Relaxed structures: SrTa3O6

In SrTa3O6, one Ta atom in 15 was replaced by W or Bi. All runs used one cell of 50 atoms, in which the atoms and the lattice relaxed.

SrTa3O6 (R3m), relaxed in HSE12:
{"group": "R3m", "cell": {"a": 12.08, "c": 2.802}, "sites": [["O", "18c", 0.1233, 0.4526, 0.9479], ["Sr", "3a", 0, 0, 0.2855], ["Ta", "9b", 0.1783, 0.3567, 0.4072]]}

W substituting for Ta in SrTa3O6 (R3m), 1 in 15, relaxed in r2SCAN:
50
Lattice="0 -6.9832 -4.7082 -6.0749 3.4898 -4.7051 6.0749 3.4898 -4.7051" pbc="T T T"
Sr 0 0.027 -12.074
Ta -2.854 -1.637 -10.561
Ta 2.854 -1.637 -10.561
W 0 3.125 -10.551
O -1.332 -2.19 -9.283
O 1.332 -2.19 -9.283
O -2.579 -0.043 -9.289
Sr 0 0.027 -9.276
O 2.579 -0.043 -9.289
O -1.266 2.263 -9.175
O 1.266 2.263 -9.175
Ta 0 3.25 -7.769
Ta -2.825 -1.632 -7.74
Ta 2.825 -1.632 -7.74
O -3.497 -3.534 -7.401
O 3.497 -3.534 -7.401
O -4.815 -1.215 -7.389
O 4.815 -1.215 -7.389
O -1.325 4.794 -7.398
O 1.325 4.794 -7.398
Ta 0 -3.731 -6.795
Ta -3.235 1.854 -6.789
Ta 3.235 1.854 -6.789
O -1.321 -2.202 -6.462
O 1.321 -2.202 -6.462
O -2.562 -0.049 -6.455
Sr 0 -0.003 -6.459
O 2.562 -0.049 -6.455
O -1.243 2.269 -6.415
O 1.243 2.269 -6.415
O -1.242 -4.741 -5.511
O 1.242 -4.741 -5.511
O -4.712 1.245 -5.522
O 4.712 1.245 -5.522
O -3.506 3.441 -5.496
O 3.506 3.441 -5.496
Ta -2.836 -1.626 -4.913
Ta 2.836 -1.626 -4.913
Ta 0 3.276 -4.906
Ta -3.24 1.852 -3.974
Ta 3.24 1.852 -3.974
Ta 0 -3.711 -3.927
O -1.332 -2.182 -3.637
O 1.332 -2.182 -3.637
O -2.57 -0.041 -3.611
Sr 0 -0.003 -3.629
O 2.57 -0.041 -3.611
O -1.249 2.248 -3.626
O 1.249 2.248 -3.626
Sr 0 -0.091 -0.791

W substituting for Ta in SrTa3O6 (R3m), 1 in 15, relaxed in PBEsol:
50
Lattice="0 -6.9239 -4.6943 -6.0248 3.4713 -4.7078 6.0248 3.4713 -4.7078" pbc="T T T"
Sr 0 0.027 -12.072
Ta -2.806 -1.595 -10.568
Ta 2.806 -1.595 -10.568
W 0 3.139 -10.556
O -1.322 -2.171 -9.265
O 1.322 -2.171 -9.265
O -2.563 -0.026 -9.267
Sr 0 0.025 -9.273
O 2.563 -0.026 -9.267
O -1.254 2.261 -9.206
O 1.254 2.261 -9.206
Ta 0 3.213 -7.777
Ta -2.789 -1.596 -7.748
Ta 2.789 -1.596 -7.748
O -3.468 -3.493 -7.38
O 3.468 -3.493 -7.38
O -1.316 4.759 -7.392
O 1.316 4.759 -7.392
O -4.778 -1.195 -7.347
O 4.778 -1.195 -7.347
Ta 0 -3.719 -6.794
Ta -3.231 1.863 -6.809
Ta 3.231 1.863 -6.809
Sr 0 0.008 -6.454
O -1.314 -2.183 -6.448
O 1.314 -2.183 -6.448
O -2.553 -0.035 -6.438
O 2.553 -0.035 -6.438
O -1.242 2.259 -6.422
O 1.242 2.259 -6.422
O -1.241 -4.687 -5.48
O 1.241 -4.687 -5.48
O -4.69 1.248 -5.517
O 4.69 1.248 -5.517
O -3.471 3.427 -5.493
O 3.471 3.427 -5.493
Ta -2.789 -1.595 -4.928
Ta 2.789 -1.595 -4.928
Ta 0 3.229 -4.92
Ta -3.235 1.857 -3.989
Ta 3.235 1.857 -3.989
Ta 0 -3.706 -3.929
O -1.324 -2.173 -3.622
O 1.324 -2.173 -3.622
O -2.556 -0.034 -3.604
Sr 0 0.003 -3.625
O 2.556 -0.034 -3.604
O -1.246 2.241 -3.617
O 1.246 2.241 -3.617
Sr 0 -0.052 -0.793

W substituting for Ta in SrTa3O6 (R3m), 1 in 15, relaxed in r2SCAN+SOC:
50
Lattice="0 -6.9833 -4.7091 -6.0742 3.4886 -4.7041 6.0742 3.4886 -4.7041" pbc="T T T"
Sr 0 0.026 -12.072
Ta -2.858 -1.64 -10.56
Ta 2.858 -1.64 -10.56
W 0 3.122 -10.549
O -1.332 -2.192 -9.286
O 1.332 -2.192 -9.286
O -2.58 -0.044 -9.29
Sr 0 0.022 -9.272
O 2.58 -0.044 -9.29
O -1.266 2.26 -9.172
O 1.266 2.26 -9.172
Ta 0 3.251 -7.767
Ta -2.825 -1.633 -7.738
Ta 2.825 -1.633 -7.738
O -3.496 -3.535 -7.403
O 3.496 -3.535 -7.403
O -4.814 -1.216 -7.39
O 4.814 -1.216 -7.39
O -1.324 4.793 -7.398
O 1.324 4.793 -7.398
Ta 0 -3.732 -6.795
Ta -3.233 1.852 -6.787
Ta 3.233 1.852 -6.787
O -1.321 -2.204 -6.464
O 1.321 -2.204 -6.464
O -2.561 -0.05 -6.455
O 2.561 -0.05 -6.455
Sr 0 -0.005 -6.455
O -1.243 2.269 -6.414
O 1.243 2.269 -6.414
O -1.241 -4.741 -5.508
O 1.241 -4.741 -5.508
O -4.71 1.244 -5.522
O 4.71 1.244 -5.522
O -3.506 3.44 -5.497
O 3.506 3.44 -5.497
Ta -2.836 -1.627 -4.913
Ta 2.836 -1.627 -4.913
Ta 0 3.276 -4.904
Ta -3.239 1.851 -3.973
Ta 3.239 1.851 -3.973
Ta 0 -3.708 -3.926
O -1.332 -2.183 -3.637
O 1.332 -2.183 -3.637
O -2.571 -0.042 -3.612
Sr 0 -0.001 -3.627
O 2.571 -0.042 -3.612
O -1.249 2.248 -3.626
O 1.249 2.248 -3.626
Sr 0 -0.094 -0.79
